Relaxed structures: Sb6S4Se2Te3

One point defect at a time was put into a sheet of Sb6S4Se2Te3: Sb-on-S antisite (site 3 of 4); Sb vacancy (site 5 of 6); S-on-Se antisite (3-fold site). The perfect cell has 30 atoms. Its lattice was held, and the atoms relaxed.

A sheet of Sb6S4Se2Te3, relaxed in PBEsol:
30
Lattice="2.0105 10.4372 0 -8.0418 0 0 0 0 20.1784" pbc="T T F"
Te -6.031 5.742 6.51
Te -2.011 5.742 6.51
S -4.021 9.391 6.926
S 0 9.391 6.926
S -4.021 2.254 6.958
S 0 2.254 6.958
Sb -6.032 8.209 8.249
Sb -2.011 8.209 8.249
Sb -4.02 4.518 8.27
Sb 0.001 4.518 8.27
Sb -6.028 1.151 8.351
Sb -2.007 1.151 8.351
Se -4.02 6.974 10.014
Se 0.001 6.974 10.014
S -4.022 0.005 10.05
S -0.001 0.005 10.05
S -6.032 3.469 10.1
S -2.011 3.469 10.1
Sb -4.022 2.299 11.761
Sb -0.001 2.299 11.761
Sb -6.032 5.777 11.839
Sb -2.011 5.777 11.839
Sb -4.022 9.339 11.812
Sb -0.001 9.339 11.812
Se -6.031 1.178 13.336
Se -2.01 1.178 13.336
Te -4.02 4.598 13.627
Te 0.001 4.598 13.627
Te -6.032 8.156 13.599
Te -2.011 8.156 13.599

A neutral Sb-on-S antisite (site 3 of 4) in a sheet of Sb6S4Se2Te3, 30-atom cell, relaxed in PBEsol:
30
Lattice="2.0105 10.4372 0 -8.0418 0 0 0 0 20.1784" pbc="T T F"
Sb 0.002 2.223 6.457
Te -6.025 5.766 6.542
Te -2.027 5.799 6.551
S -4.013 2.231 6.963
S -3.979 9.372 6.975
S -0.053 9.384 6.965
Sb -0.006 4.522 8.212
Sb -6.032 1.165 8.29
Sb -2.001 1.159 8.284
Sb -4.035 4.518 8.323
Sb -6.034 8.218 8.32
Sb -2.007 8.222 8.326
S 0.005 0.024 10.041
Se -4.041 6.948 10.045
S -6.025 3.478 10.086
S -2.018 3.488 10.117
Se 0.034 7.011 10.07
S -2.018 10.387 10.174
Sb -4.01 2.288 11.73
Sb -0.007 2.292 11.744
Sb -4.027 9.346 11.833
Sb -0.006 9.329 11.812
Sb -6.032 5.778 11.896
Sb -2.001 5.767 11.87
Se -6.033 1.189 13.326
Se -1.996 1.211 13.322
Te -3.998 4.582 13.638
Te -0.012 4.566 13.648
Te -6.04 8.127 13.641
Te -2.011 8.168 13.605

A neutral Sb vacancy (site 5 of 6) in a sheet of Sb6S4Se2Te3, 30-atom cell, relaxed in PBEsol:
29
Lattice="2.0105 10.4372 0 -8.0418 0 0 0 0 20.1784" pbc="T T F"
Te -5.985 5.694 6.554
Te -1.955 5.787 6.588
S 0.016 2.234 6.961
S -3.958 2.25 6.978
S -4.031 9.134 6.971
S 0.053 9.293 7.046
Sb 0.026 4.443 8.284
Sb -3.978 4.473 8.309
Sb -5.931 8.164 8.256
Sb -1.953 1.125 8.389
Sb -5.98 1.164 8.39
Sb -1.978 8.089 8.418
S -5.988 3.279 9.973
S -7.974 0.008 10.088
S -1.947 3.435 10.078
Se -3.957 6.896 10.137
S -4.001 0.181 10.163
Se 0.016 6.822 10.223
Sb -4.096 2.388 11.745
Sb 0.013 2.266 11.796
Sb -1.856 5.798 11.775
Sb -3.975 9.316 11.865
Sb 0.08 9.344 11.89
Te -5.519 5.433 12.364
Se -5.976 1.198 13.336
Se -1.973 1.205 13.344
Te -1.937 8.153 13.622
Te 0.231 4.562 13.698
Te -5.96 8.213 13.667

A neutral S-on-Se antisite (3-fold site) in a sheet of Sb6S4Se2Te3, 30-atom cell, relaxed in PBEsol:
30
Lattice="2.0105 10.4372 0 -8.0418 0 0 0 0 20.1784" pbc="T T F"
Te -6.03 5.735 6.517
Te -2.011 5.739 6.514
S -4.029 9.388 6.93
S 0.003 9.388 6.934
S -4.019 2.263 6.958
S 0.001 2.256 6.958
Sb -6.035 1.151 8.346
Sb -4.018 4.519 8.277
Sb 0 4.52 8.279
Sb -6.031 8.208 8.257
Sb -2.01 8.203 8.261
Sb -2.009 1.154 8.352
S -4.018 0.005 10.049
S 0 0.008 10.047
Se -4.015 6.98 10.026
Se -0.004 6.968 10.022
S -6.036 3.473 10.106
S -2.008 3.458 10.115
Sb -4.042 2.284 11.761
Sb 0.018 2.288 11.758
Sb -0.003 9.339 11.83
Sb -4.02 9.372 11.809
Sb -6.03 5.788 11.859
Sb -2.014 5.772 11.853
S -6.029 1.172 13.154
Se -2.013 1.17 13.342
Te -4.029 4.589 13.638
Te 0.009 4.593 13.636
Te -6.025 8.173 13.61
Te -2.015 8.164 13.606
